Tetragonal TaNiIn2 from first principles

TaNiIn2 was built from TaNiGa2 (I4/mmm; itself made from TaGa3 by substitution) by replacing Ga by In.

Structure relaxed by PBEsol in the program GPAW. Also run on that structure: r2SCAN (VASP). Relaxed separately: the machine-learned potential SevenNet-l3i5.

Computing times, on virtual CPUs of a shared server
Method | k-points | One run
PBEsol (GPAW) | 10×10×10 | 3 min on 2 CPUs
r2SCAN (VASP) | 10×10×10 | not given
SevenNet-l3i5 | n/a | under 1 s on 1 CPU
One run is the wall time to compute the 4-atom cell from scratch, at fixed geometry with those k-points, plus any analysis of its bands, orbitals and charges, which differs between methods.

A machine-learned potential finds that this structure, once disturbed, distorts and gains at least 190 meV per atom. The density of states is a broadened average over interpolated bands, and can be 20% or more from the value at the Fermi level itself. The properties listed below are for a state with no moment on Ni. The Fermi velocity is from interpolated bands, which at times puts it 10 to 20% too low.

Property | Method and value
Formation energy (eV/atom) | PBEsol gives 0.325, SevenNet-l3i5 gives 0.229
Volume per atom (Å³) | PBEsol gives 17.41, SevenNet-l3i5 gives 18.17
Density of states at E_F (states/eV per atom) | PBEsol gives 1.37, r2SCAN gives 1.23
Mean Fermi velocity (10⁵ m/s) | PBEsol gives 2.0, r2SCAN gives 2.2

It has no band gap in PBEsol, and the states at the Fermi level are mainly Ni d and Ta d.

At 0 K, SevenNet-l3i5 finds it unstable against strain. In PBEsol it is unstable against its elements.

The crystal is tetragonal (I4/mmm). Its primitive cell in extended XYZ format, in Å:
4
Lattice="0 -4.0348 0 -4.0348 0 0 2.0174 -2.0174 -4.2784" pbc="T T T"
Ni -2.017 -2.017 0
In -2.017 -4.035 -2.139
In 0 -2.017 -2.139
Ta 0 0 0